Relaxed structures from a DFT study of interstitial Ti in CeO2 (Fm-3m)

They can include metastable forms and reference structures, such as a clean host or a free molecule. Learned potentials proposed many of the starting structures, and made any amorphous part.

A periodic cell (Ce20O40Ti, charge +4), relaxed in r2SCAN:
61
Lattice="-2.7188 5.4377 8.1565 8.1565 5.4377 2.7188 -8.1565 5.4377 -2.7188" pbc="T T T"
O -6.75 6.745 -1.311
Ce -2.723 2.679 -0.003
Ce -5.383 5.401 -0.049
Ce -0.067 5.396 0.046
Ce -2.717 8.175 -0.01
O -4.068 4.078 1.306
O 1.305 6.747 1.306
O -1.419 6.787 1.349
O -1.327 9.512 1.323
O 1.332 4.043 1.357
O -1.381 4.077 1.402
O 4.041 4.077 1.383
O -4.144 6.768 1.35
O -4.029 9.497 1.374
O 1.379 9.48 1.366
O 4.046 6.775 1.464
O -7.121 7.136 1.685
Ce -0.024 2.652 2.488
Ce -2.74 5.456 2.681
Ce -0.046 8.193 2.668
Ti -8.136 8.394 2.741
Ce -2.703 10.898 2.704
Ce 2.69 5.396 2.786
Ce -5.2 8.155 2.754
O -6.995 9.334 3.92
O -1.464 12.177 3.938
O -1.374 6.763 4.043
O 6.822 6.776 3.963
O 1.354 6.94 4.048
O -9.504 9.615 4.013
O 1.379 9.651 4.042
O -4.002 6.82 4.056
O 4.077 6.793 4.118
O -1.365 9.449 4.09
O -4.117 9.55 4.131
O -4.167 12.258 4.091
O 1.36 4.176 4.158
O -1.143 3.849 4.258
Ce -0.003 5.8 5.44
Ce 2.748 8.199 5.394
Ce -0.01 10.721 5.426
Ce -2.954 13.586 5.388
Ce -2.756 8.192 5.479
Ce -5.429 10.895 5.461
O -1.047 12.578 6.454
O -4.089 6.79 6.747
O 4.116 9.554 6.736
O 1.363 6.787 6.822
O -1.363 6.942 6.82
O -6.785 9.521 6.757
O -4.099 9.512 6.843
O 1.355 9.473 6.78
O -1.391 9.654 6.829
O -6.745 12.228 6.797
O -4.017 12.201 6.798
O 1.447 12.224 6.917
Ce -2.696 5.395 8.082
Ce 0.034 8.2 8.202
Ce 2.69 10.906 8.155
Ce 0.017 13.534 8.399
O 4.027 9.498 9.484

A periodic cell (Ce20O40Ti, charge +2, atomic moments summing to 1.8 μB), relaxed in r2SCAN:
61
Lattice="-2.7188 5.4377 8.1565 8.1565 5.4377 2.7188 -8.1565 5.4377 -2.7188" pbc="T T T"
O -6.776 6.779 -1.369
O -4.08 4.094 -1.344
O -4.079 6.794 -1.349
Ce -2.717 2.717 0
Ce -5.44 5.459 0.02
Ce -2.718 8.157 -0.005
O -1.355 4.095 1.338
O 1.378 4.091 1.347
O -1.36 6.794 1.344
O -1.356 9.517 1.344
O -4.067 4.079 1.355
O 4.073 4.08 1.37
O -4.058 6.779 1.36
O 1.338 6.777 1.363
O 4.075 6.781 1.381
O -6.868 6.877 1.442
O -4.053 9.53 1.361
O 1.341 9.53 1.366
Ce 0.011 2.716 2.555
Ce -2.696 5.413 2.715
Ce 2.716 5.412 2.743
Ti -8.158 8.162 2.719
Ce -5.278 8.156 2.728
Ce -0.023 8.157 2.683
Ce -2.693 10.9 2.718
O 6.802 6.779 4.05
O -9.456 9.446 4
O -6.885 9.431 4.004
O -4.067 6.781 4.093
O -1.373 6.802 4.055
O 1.377 6.81 4.061
O 4.091 6.794 4.079
O -4.073 9.533 4.097
O -1.373 9.503 4.057
O 1.378 9.509 4.062
O -4.088 12.219 4.057
O -1.285 12.303 4.136
O -1.271 3.995 4.15
O 1.299 4.008 4.15
Ce 0.002 5.599 5.436
Ce 2.751 8.156 5.411
Ce 0 10.717 5.435
Ce -5.46 10.855 5.433
Ce -2.883 13.593 5.423
Ce -2.749 8.158 5.459
O -1.287 12.316 6.708
O 1.288 12.301 6.737
O -4.091 6.794 6.789
O -1.379 6.81 6.807
O 1.374 6.803 6.812
O -4.091 9.517 6.794
O -1.378 9.51 6.809
O 1.374 9.502 6.81
O 4.074 9.533 6.772
O -4.098 12.216 6.792
Ce -2.719 10.896 8.13
Ce 2.694 10.895 8.15
Ce -2.716 16.287 8.129
Ce 0.026 8.156 8.183
Ce -0.014 13.593 8.316
O 4.055 9.532 9.509

A periodic cell (Ce20O40Ti, charge +3, atomic moments summing to 0.9 μB), relaxed in r2SCAN:
61
Lattice="-2.7188 5.4377 8.1565 8.1565 5.4377 2.7188 -8.1565 5.4377 -2.7188" pbc="T T T"
O -6.741 6.744 -1.32
Ce -2.717 2.681 -0.005
Ce -5.389 5.401 -0.034
Ce -0.035 5.417 0.019
Ce -2.728 8.163 0.015
O -4.062 4.062 1.316
O 1.359 4.056 1.323
O 1.31 6.75 1.313
O -4.131 6.757 1.35
O -1.33 9.512 1.346
O -1.372 4.093 1.37
O 4.044 4.062 1.389
O -1.401 6.793 1.36
O -4.037 9.504 1.384
O 1.372 9.487 1.361
O 4.058 6.774 1.456
O -7.047 7.04 1.65
Ce -0.002 2.69 2.49
Ti -8.231 8.28 2.641
Ce -2.719 5.439 2.701
Ce -0.026 8.178 2.67
Ce -2.686 10.906 2.729
Ce 2.701 5.395 2.767
Ce -5.253 8.141 2.752
O -7.02 9.264 3.867
O 6.817 6.77 3.995
O -9.527 9.55 4.01
O -1.394 12.264 4.024
O 1.325 4.12 4.091
O -4.001 6.807 4.067
O -1.353 6.782 4.057
O 4.095 6.781 4.122
O 1.368 6.894 4.056
O -4.114 9.543 4.133
O -1.365 9.477 4.079
O 1.39 9.601 4.05
O -4.135 12.235 4.087
O -1.201 3.941 4.214
Ce 0.001 5.729 5.43
Ce 2.759 8.163 5.399
Ce -2.945 13.598 5.418
Ce -2.748 8.171 5.466
Ce 0.019 10.674 5.454
Ce -5.421 10.877 5.469
O -1.093 12.464 6.541
O 4.096 9.543 6.739
O 1.371 6.729 6.817
O -4.077 6.789 6.764
O -1.355 6.887 6.815
O 1.365 9.414 6.792
O -6.777 9.521 6.752
O -4.082 9.506 6.828
O -1.377 9.595 6.817
O -6.751 12.221 6.803
O -4.037 12.197 6.813
O 1.442 12.14 6.908
Ce -2.697 16.269 8.102
Ce 0.038 8.159 8.199
Ce 2.699 10.889 8.165
Ce 0.015 13.542 8.334
O 4.021 9.505 9.518

A periodic cell (Ce20O40Ti, charge +5, atomic moments summing to 0.9 μB), relaxed in r2SCAN:
61
Lattice="-2.7188 5.4377 8.1565 8.1565 5.4377 2.7188 -8.1565 5.4377 -2.7188" pbc="T T T"
O -6.772 6.73 -1.297
Ce -5.378 5.376 -0.067
Ce -2.705 2.673 0.025
Ce -2.733 8.146 0.012
Ce -0.052 5.385 0.056
O 1.377 9.464 1.201
O -4.052 4.069 1.309
O 1.331 6.706 1.318
O -1.409 6.789 1.347
O -1.344 9.528 1.331
O 1.353 4.013 1.355
O 4.052 4.033 1.39
O -4.149 6.746 1.36
O -4.059 9.476 1.401
O -1.357 4.072 1.451
O 4.085 6.716 1.498
O -7.097 7.108 1.72
Ce 0.008 2.648 2.492
Ce -0.033 8.212 2.629
Ce -2.728 5.453 2.707
Ti -8.19 8.388 2.697
Ce -2.701 10.892 2.726
Ce 2.705 5.359 2.792
Ce -5.205 8.103 2.78
O -9.56 9.635 3.733
O -7.065 9.254 3.911
O -1.336 6.84 4.033
O 6.837 6.765 3.989
O 1.397 6.943 4.015
O 1.378 9.643 3.983
O -1.453 12.315 3.97
O 1.264 4.14 4.13
O -3.976 6.788 4.074
O 4.103 6.771 4.133
O -1.364 9.512 4.083
O -4.17 12.193 4.084
O -4.133 9.515 4.15
O -1.261 4.013 4.338
Ce 0.045 5.851 5.389
Ce 2.767 8.191 5.374
Ce 0.023 10.705 5.448
Ce -3.003 13.509 5.378
Ce -2.736 8.192 5.481
Ce -5.444 10.842 5.477
O -1.027 12.58 6.501
O 4.104 9.508 6.738
O -4.066 6.768 6.775
O 1.387 6.754 6.818
O -1.35 6.917 6.828
O 1.362 9.425 6.761
O -6.77 9.464 6.765
O -1.374 9.647 6.83
O -6.758 12.185 6.799
O -4.04 12.158 6.797
O -4.081 9.486 6.869
O 1.485 12.135 6.96
Ce 0.043 8.169 8.196
Ce 2.727 10.847 8.172
Ce 0.088 13.421 8.414
O 4.045 9.46 9.512
Ce 5.408 10.868 10.816

A periodic cell (Ce20O40Ti, charge +5, atomic moments summing to 0.9 μB), relaxed in r2SCAN:
61
Lattice="-2.7188 5.4377 8.1565 8.1565 5.4377 2.7188 -8.1565 5.4377 -2.7188" pbc="T T T"
Ce -8.088 5.45 -2.68
O -6.727 6.794 -1.363
Ce -2.704 2.778 -0.065
Ce -5.408 5.425 -0.028
Ce -2.743 8.193 0.009
Ce -0.029 5.454 0.164
O 1.375 4.063 1.199
O -4.026 4.107 1.328
O -4.091 6.835 1.325
O -1.377 6.846 1.259
O -6.795 6.857 1.32
O 1.347 9.496 1.349
O -1.324 4.134 1.398
O 4.085 4.075 1.385
O 1.333 6.791 1.382
O -4.079 9.536 1.372
O -1.351 9.554 1.388
Ce -2.734 10.971 2.396
Ce -5.436 8.178 2.641
Ce 0.048 2.765 2.661
Ce -2.738 5.473 2.657
Ce 2.719 5.465 2.659
Ce 0.06 8.158 2.714
O -1.323 4.059 4.044
O 1.374 4.105 3.966
O -1.346 6.765 4.031
O 4.09 6.834 3.953
O -4.096 6.898 4.025
O -6.732 9.503 3.982
O -4.012 12.307 3.972
O 1.389 6.825 4.067
O 6.858 6.867 4.078
O -1.274 9.533 4.112
O 1.457 9.533 4.072
O -9.477 9.621 4.055
O -1.519 12.061 4.246
O -3.783 9.817 4.318
Ti -2.671 11.018 5.309
Ce 0.054 5.475 5.367
Ce -2.772 7.906 5.442
Ce 2.782 8.151 5.425
Ce -5.651 10.847 5.401
Ce 0.321 10.922 5.431
Ce -2.698 13.915 5.413
O -1.583 9.758 6.288
O -3.825 11.973 6.471
O -6.856 9.521 6.734
O -4.079 6.69 6.796
O 1.354 6.792 6.782
O -1.336 6.889 6.808
O 1.333 9.502 6.827
O 4.076 9.637 6.796
O -1.332 12.236 6.787
O -6.715 12.253 6.781
O 1.431 12.259 6.764
O -4.1 9.436 6.851
Ce -0.031 13.565 8.107
Ce 0.063 8.119 8.172
Ce 2.681 10.886 8.187
O 1.334 12.243 9.443
O 4.082 9.446 9.556

A periodic cell (Ce20O40Ti, charge +5, atomic moments summing to 0.9 μB), relaxed in r2SCAN:
61
Lattice="-2.7188 5.4377 8.1565 8.1565 5.4377 2.7188 -8.1565 5.4377 -2.7188" pbc="T T T"
O -6.797 6.846 -1.332
O -4.282 3.737 -1.231
Ce -2.324 2.781 0.009
Ce -5.496 5.557 0.013
Ce -2.666 8.087 -0.027
O 1.325 4.085 1.339
O -1.243 6.82 1.315
O -1.399 9.54 1.346
O 4.093 3.953 1.365
O -1.335 4.143 1.373
O -4.023 6.683 1.38
O -6.786 6.84 1.42
O -4.073 9.395 1.392
O 1.325 9.572 1.356
O 1.689 7.009 1.459
O 4.16 6.694 1.673
Ce 2.712 5.003 2.736
Ce -2.667 5.473 2.742
Ti 2.972 7.876 2.684
Ce -0.1 8.266 2.694
Ce -2.7 10.848 2.728
Ce -0.029 2.698 2.786
Ce -5.385 8.107 2.795
O 4.121 6.718 3.786
O 1.637 7.004 3.94
O -1.275 6.824 4.049
O 3.883 9.209 3.951
O -9.52 9.572 3.99
O -4.098 12.244 3.986
O -1.371 4.109 4.057
O 1.328 4.071 4.127
O -4.014 6.798 4.102
O 6.831 6.809 4.11
O -4.064 9.527 4.09
O -6.777 9.581 4.076
O -1.383 9.55 4.061
O 1.312 9.58 4.059
O -1.374 12.237 4.084
Ce -0.003 5.489 5.413
Ce -2.664 8.177 5.413
Ce -10.853 10.869 5.441
Ce -5.405 10.896 5.389
Ce 0.001 10.886 5.439
Ce -2.733 13.61 5.39
Ce 2.641 8.257 5.649
O -4.062 12.238 6.736
O -4.009 6.818 6.793
O -1.335 6.807 6.781
O 1.335 6.823 6.776
O -1.349 9.538 6.791
O -4.037 9.58 6.787
O 4.079 9.57 6.792
O -6.778 12.1 6.774
O -1.371 12.264 6.78
O 1.351 9.569 6.857
O 1.405 12.257 6.911
Ce -0.049 13.697 7.882
Ce -0.033 8.117 8.136
Ce -2.664 10.928 8.113
Ce 2.784 10.865 8.194
O 4.087 9.516 9.504

A periodic cell (Ce20O40Ti, charge +4), relaxed in r2SCAN:
61
Lattice="-2.7188 5.4377 8.1565 8.1565 5.4377 2.7188 -8.1565 5.4377 -2.7188" pbc="T T T"
O -6.731 6.76 -1.34
Ce -2.723 2.699 -0.026
Ce -5.389 5.418 -0.033
Ce -0.037 5.418 0.03
Ce -2.701 8.194 -0.005
O -4.059 4.085 1.295
O 1.352 4.057 1.305
O -4.097 6.783 1.344
O -1.393 6.796 1.347
O 1.317 6.759 1.295
O -1.307 9.518 1.344
O -1.359 4.099 1.397
O 4.043 4.091 1.373
O 4.053 6.809 1.416
O -3.982 9.53 1.376
O 1.393 9.489 1.406
O -6.958 6.996 1.559
Ce 0.02 2.685 2.433
Ti -8.062 8.119 2.612
Ce -2.731 5.467 2.667
Ce -0.017 8.147 2.674
Ce -5.152 8.188 2.725
Ce -2.645 10.921 2.726
Ce 2.717 5.397 2.755
O -7.085 9.229 3.815
O -1.361 6.712 4.049
O 6.821 6.803 3.974
O -1.301 12.178 3.981
O 1.428 4.065 4.062
O -4.002 6.835 4.052
O 4.105 6.795 4.104
O 1.37 6.857 4.058
O -1.349 9.419 4.082
O -9.611 9.641 4.112
O -4.101 9.57 4.125
O 1.404 9.562 4.052
O -4.081 12.278 4.094
O -1.072 3.805 4.328
Ce 2.779 8.146 5.39
Ce 0.029 10.606 5.426
Ce -2.918 13.654 5.433
Ce -0.003 5.677 5.45
Ce -2.736 8.167 5.475
Ce -5.377 10.922 5.484
O -1.061 12.568 6.474
O -4.09 6.812 6.74
O -6.777 9.546 6.724
O 4.142 9.569 6.735
O 1.404 6.707 6.822
O -1.331 6.925 6.798
O 1.392 9.408 6.784
O -4.073 9.531 6.843
O -1.369 9.626 6.813
O -6.724 12.247 6.804
O -3.996 12.232 6.807
O 1.408 12.165 6.811
Ce -2.71 5.414 8.105
Ce 2.683 10.922 8.133
Ce 0.062 8.161 8.188
Ce -0.012 13.585 8.356
O 3.994 9.525 9.482

A periodic cell (Ce20O40Ti, charge +3, atomic moments summing to 0.9 μB), relaxed in r2SCAN:
61
Lattice="-2.7188 5.4377 8.1565 8.1565 5.4377 2.7188 -8.1565 5.4377 -2.7188" pbc="T T T"
O -6.77 6.762 -1.416
Ce -2.73 2.709 -0.059
Ce -5.424 5.441 -0.017
Ce -2.697 8.131 -0.033
O -4.059 4.069 1.323
O -1.365 4.074 1.299
O 1.41 4.085 1.319
O -4.021 6.755 1.336
O -1.334 6.786 1.33
O -4.031 9.53 1.329
O -1.343 9.505 1.321
O 1.345 9.517 1.323
O 1.366 6.781 1.386
O -6.844 6.92 1.393
Ce 0.017 2.704 2.429
Ti -7.968 8.248 2.522
Ce -2.667 5.399 2.692
Ce 2.741 5.428 2.701
Ce -5.17 8.14 2.7
Ce -0.005 8.161 2.664
Ce -2.69 10.878 2.679
O -9.409 9.361 3.946
O -6.872 9.456 3.911
O -1.364 6.818 4.047
O 4.096 6.791 4.027
O 6.798 6.757 4.034
O -1.365 9.529 4.038
O 1.382 9.526 4.046
O -4.033 12.203 4.018
O -1.189 4.006 4.126
O 1.301 3.999 4.131
O -4.072 6.751 4.085
O 1.388 6.814 4.061
O -4.045 9.521 4.074
O -1.185 12.352 4.22
Ce 0.011 5.696 5.425
Ce -2.741 8.15 5.448
Ce 2.782 8.165 5.387
Ce -0.014 10.684 5.439
Ce -5.449 10.844 5.405
Ce -2.824 13.55 5.429
O 1.169 12.372 6.606
O -4.076 6.769 6.778
O -1.362 6.773 6.789
O 1.4 6.83 6.793
O -1.35 9.442 6.78
O -6.805 9.51 6.756
O -4.09 9.499 6.755
O 1.406 9.536 6.795
O 4.13 9.502 6.755
O -6.803 12.213 6.784
O -4.131 12.205 6.752
O -1.412 12.178 6.813
Ce -2.713 10.891 8.106
Ce 2.739 10.856 8.147
Ce -2.711 16.263 8.107
Ce 0.056 8.154 8.166
Ce -0.034 13.564 8.253
O 1.391 9.503 9.504
O 4.095 9.508 9.485
O 1.371 12.2 9.455

A periodic cell (Ce20O40Ti, charge +3, atomic moments summing to 0.9 μB), relaxed in r2SCAN:
61
Lattice="-2.7188 5.4377 8.1565 8.1565 5.4377 2.7188 -8.1565 5.4377 -2.7188" pbc="T T T"
O -6.715 6.711 -1.468
Ce -2.701 2.692 -0.022
Ce -0.017 5.398 -0.002
Ce -2.712 8.111 -0.045
Ce -5.448 5.442 0.116
O -4.064 4.042 1.295
O -1.351 4.048 1.336
O 1.367 4.05 1.344
O 1.366 6.728 1.343
O -6.799 6.798 1.339
O -4.072 6.791 1.348
O -1.355 6.779 1.3
O -4.061 9.483 1.338
O -1.359 9.489 1.308
O 1.427 9.543 1.273
Ce 0.026 8.179 2.64
Ce 0.018 2.668 2.664
Ce -2.711 5.423 2.66
Ce 2.782 5.396 2.723
Ce -5.414 8.147 2.716
Ce -2.687 10.847 2.676
O -1.35 4.038 4.036
O 1.4 4.049 4.031
O -4.047 6.769 4.049
O -1.338 6.794 3.98
O 1.412 6.806 4.044
O 6.807 6.792 4.039
O -4.014 9.472 4.043
O -1.318 9.487 4.028
O -4.048 12.245 4.033
O -1.341 12.208 4.035
O 4.109 6.775 4.052
O -6.833 9.533 4.118
O 1.371 9.495 4.054
O -9.297 9.643 4.18
Ce 0.014 5.438 5.149
Ti -7.987 10.723 5.303
Ce -2.668 8.101 5.412
Ce 2.756 8.134 5.396
Ce -0.002 10.832 5.372
Ce -5.179 10.854 5.417
Ce -2.679 13.578 5.379
O -6.928 9.614 6.606
O 4.108 9.49 6.732
O -6.843 12.154 6.717
O -1.351 12.22 6.748
O -4.072 6.774 6.753
O -1.303 6.755 6.785
O 1.398 9.438 6.751
O -4.062 9.459 6.804
O -1.352 9.521 6.76
O -4.025 12.228 6.772
O 1.393 12.155 6.763
O 1.225 6.603 6.902
Ce -0.002 8.293 8.137
Ce 2.787 10.828 8.099
Ce 0.013 13.282 8.136
O 4.149 9.474 9.44
O 1.406 9.502 9.494
O 1.395 12.204 9.502
Ce 5.336 10.872 10.838

A periodic cell (Ce20O40Ti, charge +2, atomic moments summing to 1.8 μB), relaxed in r2SCAN:
61
Lattice="-2.7188 5.4377 8.1565 8.1565 5.4377 2.7188 -8.1565 5.4377 -2.7188" pbc="T T T"
O -6.834 6.786 -1.344
O -4.088 6.765 -1.335
O -4.195 3.947 -1.23
Ce -2.565 2.681 0.036
Ce 0.002 5.428 0.035
Ce -5.464 5.586 0.03
Ce -2.716 8.122 0.006
Ce 0.013 10.812 0.036
O -4.172 3.984 1.326
O -1.369 4.048 1.402
O 1.324 4.046 1.371
O 4.066 4.027 1.377
O -1.39 6.743 1.367
O -6.837 6.759 1.403
O -4.093 6.787 1.406
O 1.403 9.423 1.439
O -4.09 9.488 1.403
O -1.395 9.488 1.375
O 3.999 6.825 1.452
O 1.427 6.858 1.488
Ce 2.694 5.238 2.747
Ce -2.779 5.373 2.74
Ce -0.194 8.119 2.738
Ti 2.708 8.139 2.742
Ce -2.768 10.862 2.747
Ce -0.048 2.685 2.777
Ce -5.437 8.126 2.776
O 3.956 6.858 4.017
O 1.416 9.387 4.004
O -1.396 4.049 4.095
O 1.326 4.022 4.115
O 6.774 6.743 4.129
O -4.116 6.759 4.123
O -1.419 6.75 4.096
O 1.372 6.809 4.064
O -9.531 9.495 4.077
O -6.801 9.501 4.102
O -4.1 9.482 4.119
O -1.398 9.502 4.101
O -4.109 12.178 4.123
O -1.396 12.199 4.111
Ce -0.014 5.431 5.433
Ce -0.024 10.823 5.443
Ce -2.744 8.122 5.467
Ce -5.466 10.816 5.499
Ce -2.743 13.563 5.465
Ce 2.68 8.12 5.634
O -4.067 6.75 6.837
O -1.367 6.76 6.807
O -4.086 9.5 6.835
O -1.383 9.483 6.816
O 1.308 9.502 6.83
O -4.093 12.201 6.824
O -1.378 12.182 6.813
O 1.348 12.191 6.81
O 1.322 6.751 6.854
O 4.047 9.494 6.858
Ce -0.015 13.56 8.009
Ce -0.051 8.123 8.162
Ce 2.688 10.869 8.218
O 4.065 9.484 9.556

A periodic cell (Ce39O78Ti, charge +4), relaxed in r2SCAN:
118
Lattice="-8.1565 5.4377 8.1565 -8.1565 -8.1565 5.4377 8.1565 5.4377 8.1565" pbc="T T T"
O -1.335 -1.369 1.335
Ce -2.643 -0.063 2.64
O -1.335 -1.372 4.046
O -4.047 -1.263 4.049
O -1.437 1.335 4.046
O -4.078 -4.037 4.08
O 1.313 1.369 4.061
O -4.412 1.686 4.408
Ce -2.711 -2.709 5.433
Ce -5.446 -0.175 5.435
Ce 0.034 -0.015 5.421
Ce 2.72 2.732 5.426
Ce -5.449 -5.37 5.466
Ce -2.459 2.711 5.468
Ti -5.422 2.926 5.457
O -6.471 1.688 6.469
O -4.27 3.886 6.614
O -6.778 -6.773 6.778
O -4.096 -4.07 6.801
O -6.808 -4.032 6.805
O -4.097 -1.397 6.787
O -6.837 -1.263 6.828
O -1.367 -1.345 6.778
O -1.25 1.375 6.789
O 1.413 1.369 6.787
O -1.398 4.108 6.84
O 1.339 4.08 6.804
O 4.058 4.08 6.787
O -6.773 4.163 6.772
O -3.965 1.341 6.917
Ce -8.139 -5.432 8.123
Ce 2.725 5.403 8.13
Ce -5.44 -2.713 8.191
Ce -8.229 -0.073 8.22
Ce -2.727 0.027 8.163
Ce 0.036 2.73 8.194
Ce -5.403 2.711 8.419
O -9.46 -4.092 9.53
O -6.769 -4.073 9.516
O -4.051 -4.056 9.513
O -9.532 -1.367 9.539
O -6.823 -1.368 9.53
O -4.101 -1.34 9.532
O -1.38 -1.329 9.486
O -9.526 1.346 9.528
O -6.816 1.336 9.454
O -1.365 1.4 9.525
O 1.358 1.357 9.513
O -4.04 4.115 9.485
O -1.338 4.114 9.54
O 1.389 4.076 9.527
O 4.113 4.071 9.494
O -4.084 1.381 9.621
O -6.781 4.083 9.554
Ce -8.13 -2.701 10.888
Ce -2.737 -2.683 10.872
Ce -5.433 -0.02 10.917
Ce -10.857 0.051 10.881
Ce -0.038 0.051 10.869
Ce -8.16 2.722 10.886
Ce -2.69 2.736 10.917
Ce 2.716 2.712 10.862
Ce 0 5.443 10.882
Ce -5.44 5.486 10.889
O 1.233 6.744 12.115
O -6.792 -1.36 12.21
O -1.349 -1.358 12.206
O 1.36 -1.257 12.223
O -9.516 1.372 12.228
O -6.796 1.365 12.224
O -1.36 1.366 12.246
O 1.347 1.384 12.237
O -6.783 4.088 12.236
O -4.075 4.087 12.22
O -4.136 6.808 12.23
O -1.474 6.812 12.243
O -4.071 -1.359 12.266
O -12.212 -1.347 12.258
O -9.511 -1.337 12.252
O -4.068 1.363 12.27
O 1.377 4.033 12.259
O -1.353 4.083 12.273
Ce -10.828 -2.662 13.647
Ce -8.183 0.012 13.566
Ce -2.693 -0.003 13.585
Ce -5.432 2.741 13.568
Ce -0.022 2.716 13.608
Ce -2.75 5.403 13.598
Ce -0.249 8.141 13.557
O -6.791 -1.352 14.854
O -1.326 -1.391 14.917
O -4.095 1.341 14.931
O -9.539 1.394 14.93
O -6.819 4.091 14.936
O -4.106 4.064 14.949
O -4.032 6.793 14.943
O -1.405 9.506 14.929
O -4.05 -1.39 15.028
O -12.221 -1.336 14.953
O -9.522 -1.333 14.95
O -1.379 1.334 14.967
O -6.837 1.385 14.986
O -1.398 4.044 14.997
O -1.282 6.757 14.97
Ce -5.475 -0.023 16.066
Ce -10.914 0.021 16.287
Ce -2.753 2.694 16.335
Ce -8.215 2.781 16.254
Ce -5.437 5.483 16.266
Ce -2.736 8.154 16.319
O -9.468 1.397 17.634
O -6.831 4.061 17.638
O -4.084 1.439 17.715
O -4.083 4.18 17.666
O -4.084 6.832 17.666
O -6.583 1.131 17.875
Ce -5.439 3.067 19.027
Ce -8.122 2.72 21.706

A periodic cell (Ce39O78Ti, charge +2, atomic moments summing to 1.8 μB), relaxed in r2SCAN:
118
Lattice="-8.1565 5.4377 8.1565 -8.1565 -8.1565 5.4377 8.1565 5.4377 8.1565" pbc="T T T"
Ce -0.004 -0.001 0.002
O -1.369 -1.352 1.373
Ce -2.715 -0.001 2.718
O -4.075 -4.079 4.08
O -4.062 -1.37 4.069
O -1.36 -1.362 4.086
O -1.347 1.344 4.063
O 1.362 1.36 4.077
O -4.156 1.438 4.157
Ce -5.438 -5.417 5.447
Ce -2.703 -2.734 5.446
Ce -5.438 -0.169 5.439
Ce 0.018 -0.02 5.443
Ti -5.44 2.722 5.436
Ce -2.549 2.718 5.439
Ce 2.719 2.718 5.439
O -6.72 1.437 6.719
O -4.149 1.429 6.728
O -6.727 4.005 6.726
O -4.157 3.998 6.718
O -6.795 -6.794 6.794
O -6.796 -4.081 6.801
O -4.08 -4.083 6.801
O -6.813 -1.37 6.817
O -4.063 -1.374 6.816
O -1.35 -1.372 6.808
O -1.344 1.342 6.812
O 1.363 1.357 6.797
O -1.348 4.093 6.816
O 1.361 4.076 6.8
O 4.073 4.077 6.8
Ce -8.139 -5.443 8.139
Ce 2.718 5.411 8.141
Ce -5.438 -2.736 8.183
Ce -8.161 -0.003 8.158
Ce -2.716 -0.002 8.158
Ce 0.017 2.722 8.178
Ce -2.715 5.438 8.161
Ce -5.438 2.718 8.326
O -9.501 -4.063 9.503
O -6.793 -4.077 9.519
O -4.08 -4.077 9.518
O -6.795 -1.356 9.52
O -4.082 -1.355 9.521
O -9.507 -1.349 9.509
O -1.369 -1.348 9.508
O -6.814 1.348 9.527
O -4.063 1.349 9.529
O -9.515 1.365 9.519
O -1.361 1.366 9.519
O 1.36 1.361 9.514
O -6.812 4.095 9.529
O -4.063 4.096 9.527
O -1.35 4.086 9.529
O 1.362 4.074 9.523
O 4.077 4.074 9.521
Ce -8.139 -2.7 10.873
Ce -2.737 -2.7 10.873
Ce -10.86 0.014 10.87
Ce -5.438 -0.008 10.898
Ce -0.016 0.014 10.87
Ce -8.172 2.724 10.891
Ce -2.704 2.724 10.89
Ce 2.719 2.697 10.869
Ce -0.003 5.437 10.875
Ce -5.438 5.462 10.893
O -12.218 -1.35 12.248
O -9.516 -1.358 12.23
O -6.796 -1.363 12.232
O -4.079 -1.363 12.233
O -1.359 -1.358 12.229
O -9.516 1.359 12.237
O -6.8 1.358 12.235
O -4.075 1.359 12.237
O -1.359 1.359 12.235
O 1.355 1.359 12.236
O -6.796 4.08 12.239
O -4.079 4.08 12.238
O -1.359 4.076 12.243
O 1.344 4.065 12.225
O -4.082 6.797 12.234
O -1.375 6.782 12.219
O 1.429 6.868 12.306
Ce -8.172 -0.007 13.581
Ce -2.703 -0.007 13.581
Ce -5.438 2.726 13.573
Ce -0.015 2.704 13.601
Ce -2.736 5.417 13.599
Ce -0.172 8.155 13.595
O -9.526 -1.369 14.944
O -6.812 -1.378 14.941
O -4.062 -1.379 14.944
O -1.349 -1.369 14.942
O -6.814 1.369 14.945
O -4.062 1.369 14.942
O -12.236 -1.357 14.95
O -9.515 1.352 14.953
O -1.36 1.352 14.954
O -6.795 4.073 14.951
O -4.081 4.073 14.952
O -1.369 4.066 14.963
O -4.08 6.794 14.953
O -1.372 6.779 14.97
O -1.374 9.529 14.971
Ce -5.438 -0.001 16.143
Ce -10.894 -0.005 16.295
Ce -8.161 2.721 16.313
Ce -2.716 2.719 16.314
Ce -5.438 5.454 16.288
Ce -2.737 8.16 16.334
O -4.149 1.289 17.744
O -9.529 1.377 17.659
O -6.814 4.089 17.655
O -4.063 4.091 17.656
O -4.08 6.8 17.671
O -6.719 1.28 17.75
Ce -5.438 2.89 19.032
O -6.813 4.09 20.402
